Relaxed structures: Sr2FeO3F

In Sr2FeO3F, one Fe atom in 4 was replaced by Mg or Ru. All runs used one cell of 28 atoms, in which the atoms and the lattice relaxed.

Sr2FeO3F (I4mm), spin-polarized, relaxed in r2SCAN:
{"group": "I4mm", "cell": {"a": 3.854, "c": 13.038}, "sites": [["F", "2a", 0, 0, 0.8151], ["Fe", "2a", 0, 0, 0.6164], ["O", "2a", 0, 0, 0.4685], ["O", "4b", 0, 0.5, 0.1425], ["Sr", "2a", 0, 0, 0.2715], ["Sr", "2a", 0, 0, 0.9998]]}

Sr2FeO3F (I4mm), spin-polarized, relaxed in r2SCAN+rVV10:
{"group": "I4mm", "cell": {"a": 3.84, "c": 12.978}, "sites": [["F", "2a", 0, 0, 0.8146], ["Fe", "2a", 0, 0, 0.6167], ["O", "2a", 0, 0, 0.468], ["O", "4b", 0, 0.5, 0.1427], ["Sr", "2a", 0, 0, 0.272], ["Sr", "2a", 0, 0, 0.9997]]}

Mg substituting for Fe in Sr2FeO3F (I4mm), 1 in 4, spin-polarized, relaxed in r2SCAN:
28
Lattice="-1.919 1.919 -6.507 7.6789 0.0009 -0.0006 -0.0009 -7.6789 -0.0006" pbc="T T T"
Sr 5.714 -5.714 -6.507
Fe 0.001 -3.838 -4.957
Fe 0.002 -0.002 -5.032
Fe 3.838 -0.001 -4.957
Mg 3.838 -3.838 -4.89
O 3.836 -5.833 -4.657
O 0.002 -5.748 -4.655
O 1.846 -3.837 -4.661
O 5.833 -3.836 -4.657
O 0.001 -1.93 -4.657
O 3.837 -1.846 -4.661
O 1.93 -0.001 -4.657
O 5.748 -0.002 -4.655
Sr 1.908 -5.77 -2.963
Sr 1.909 -1.909 -2.962
Sr 5.77 -1.908 -2.963
Sr 5.77 -5.77 -2.946
F 3.83 -3.83 -2.52
F 0.016 -3.823 -2.402
F 0.013 -0.013 -2.419
F 3.823 -0.016 -2.402
O 1.922 -5.754 -0.4
O 5.754 -5.754 -0.443
O 1.925 -1.925 -0.417
O 5.754 -1.922 -0.4
Sr 3.882 -7.634 -0.004
Sr 3.885 -3.885 -0.033
Sr 7.634 -3.882 -0.004

Mg substituting for Fe in Sr2FeO3F (I4mm), 1 in 4, spin-polarized, relaxed in PBEsol:
28
Lattice="-1.8987 1.8987 -6.4944 7.5983 0.0009 -0.0008 -0.0009 -7.5983 -0.0008" pbc="T T T"
Sr 5.664 -5.664 -6.493
Fe 0.002 -3.797 -4.956
Fe 0.003 -0.003 -5.021
Fe 3.797 -0.002 -4.956
Mg 3.798 -3.798 -4.891
O 3.796 -5.778 -4.653
O 1.821 -3.797 -4.657
O 5.778 -3.796 -4.653
O 3.797 -1.821 -4.657
O 0.001 -5.696 -4.635
O 0.001 -1.902 -4.635
O 1.902 -0.001 -4.635
O 5.696 -0.001 -4.635
Sr 1.884 -5.714 -2.958
Sr 1.886 -1.886 -2.955
Sr 5.714 -1.884 -2.958
Sr 5.713 -5.713 -2.937
F 3.79 -3.79 -2.516
F 0.016 -3.782 -2.385
F 0.013 -0.013 -2.391
F 3.782 -0.016 -2.385
O 5.692 -5.692 -0.451
O 1.903 -5.691 -0.413
O 1.908 -1.908 -0.426
O 5.691 -1.903 -0.413
Sr 3.832 -7.563 -0.007
Sr 3.835 -3.835 -0.041
Sr 7.563 -3.832 -0.007

Mg substituting for Fe in Sr2FeO3F (I4mm), 1 in 4, spin-polarized, relaxed in r2SCAN+rVV10:
28
Lattice="-1.9116 1.9116 -6.4798 7.6497 0.0008 -0.0008 -0.0008 -7.6497 -0.0008" pbc="T T T"
Fe 0.002 -0.002 -5.006
Fe 0.002 -3.823 -4.933
Mg 3.824 -3.824 -4.865
Fe 3.823 -0.002 -4.933
O 3.822 -5.809 -4.636
O 0.002 -5.727 -4.635
O 1.841 -3.823 -4.639
O 5.809 -3.822 -4.636
O 0.001 -1.923 -4.636
O 3.823 -1.841 -4.639
O 1.923 -0.001 -4.636
O 5.727 -0.002 -4.635
Sr 1.902 -5.748 -2.945
Sr 5.747 -5.747 -2.931
Sr 1.903 -1.903 -2.945
Sr 5.748 -1.902 -2.945
F 3.817 -3.817 -2.513
F 0.014 -3.81 -2.399
F 0.012 -0.012 -2.417
F 3.81 -0.014 -2.399
O 1.915 -5.732 -0.404
O 5.732 -5.732 -0.444
O 1.919 -1.919 -0.421
O 5.732 -1.915 -0.404
Sr 3.866 -7.606 -0.006
Sr 7.605 -7.605 -0.004
Sr 3.868 -3.868 -0.035
Sr 7.606 -3.866 -0.006

Ru substituting for Fe in Sr2FeO3F (I4mm), 1 in 4, spin-polarized, relaxed in r2SCAN:
28
Lattice="-1.9445 1.9445 -6.4559 7.7745 0.0001 0.001 -0.0001 -7.7745 0.001" pbc="T T T"
Sr 1.978 -5.796 -6.45
Sr 5.796 -1.978 -6.45
Sr 5.794 -5.794 -6.426
Fe 0 -3.885 -4.957
Fe 0 0 -5
Fe 3.885 0 -4.957
Ru 3.887 -3.887 -4.714
O 3.888 -5.873 -4.624
O -0.004 -5.839 -4.63
O 1.899 -3.884 -4.627
O 5.873 -3.888 -4.624
O 0.001 -1.934 -4.624
O 3.884 -1.899 -4.627
O 1.934 -0.001 -4.624
O 5.839 0.004 -4.63
Sr 1.904 -5.866 -2.945
Sr 5.87 -5.87 -2.913
Sr 1.907 -1.907 -2.946
Sr 5.866 -1.904 -2.945
F 3.902 -3.902 -2.492
F -0.017 -3.91 -2.394
F -0.017 0.017 -2.377
F 3.91 0.017 -2.394
O 1.954 -1.954 -0.45
O 1.949 -5.823 -0.44
O 5.825 -5.825 -0.355
O 5.823 -1.949 -0.44
Sr 3.921 -3.921 -0.012

Ru substituting for Fe in Sr2FeO3F (I4mm), 1 in 4, spin-polarized, relaxed in PBEsol:
28
Lattice="-1.918 1.918 -6.4395 7.6692 -0.0013 0.0004 0.0013 -7.6692 0.0004" pbc="T T T"
Sr 1.931 -5.739 -6.426
Sr 5.74 -5.74 -6.401
Sr 5.739 -1.931 -6.426
Fe 0.003 -3.831 -4.953
Fe 0.003 -0.003 -4.975
Fe 3.831 -0.003 -4.953
Ru 3.834 -3.834 -4.787
O -0.002 -5.764 -4.606
O 3.839 -5.812 -4.617
O 1.857 -3.829 -4.61
O 5.812 -3.839 -4.617
O 0.001 -1.905 -4.592
O 3.829 -1.857 -4.61
O 1.905 -0.001 -4.592
O 5.764 0.002 -4.606
Sr 1.882 -5.783 -2.937
Sr 5.791 -5.791 -2.915
Sr 1.884 -1.884 -2.942
Sr 5.783 -1.882 -2.937
F 3.851 -3.851 -2.533
F -0.025 -3.867 -2.361
F 3.867 0.025 -2.361
F -0.024 0.024 -2.343
O 1.936 -1.936 -0.458
O 1.934 -5.735 -0.446
O 5.74 -5.74 -0.362
O 5.735 -1.934 -0.446
Sr 3.846 -3.846 -0.02

Ru substituting for Fe in Sr2FeO3F (I4mm), 1 in 4, spin-polarized, relaxed in r2SCAN+rVV10:
28
Lattice="-1.9374 1.9374 -6.4293 7.7451 -0.0002 0.0013 0.0002 -7.7451 0.0013" pbc="T T T"
Sr 1.968 -5.775 -6.426
Sr 5.775 -5.775 -6.403
Sr 5.775 -1.968 -6.426
Fe 0 0 -4.973
Fe 0 -3.871 -4.932
Fe 3.871 0 -4.932
Ru 3.872 -3.872 -4.694
O 3.874 -5.852 -4.602
O -0.004 -5.817 -4.605
O 1.892 -3.869 -4.609
O 5.852 -3.874 -4.602
O 0 -1.927 -4.603
O 3.869 -1.892 -4.609
O 1.927 0 -4.603
O 5.817 0.004 -4.605
Sr 1.899 -5.843 -2.928
Sr 5.847 -5.847 -2.896
Sr 1.9 -1.9 -2.929
Sr 5.843 -1.899 -2.928
F 3.885 -3.885 -2.48
F -0.014 -3.891 -2.39
F -0.015 0.015 -2.375
F 3.891 0.014 -2.39
O 1.944 -1.944 -0.451
O 1.941 -5.803 -0.443
O 5.803 -5.803 -0.359
O 5.803 -1.941 -0.443
Sr 3.905 -3.905 -0.013
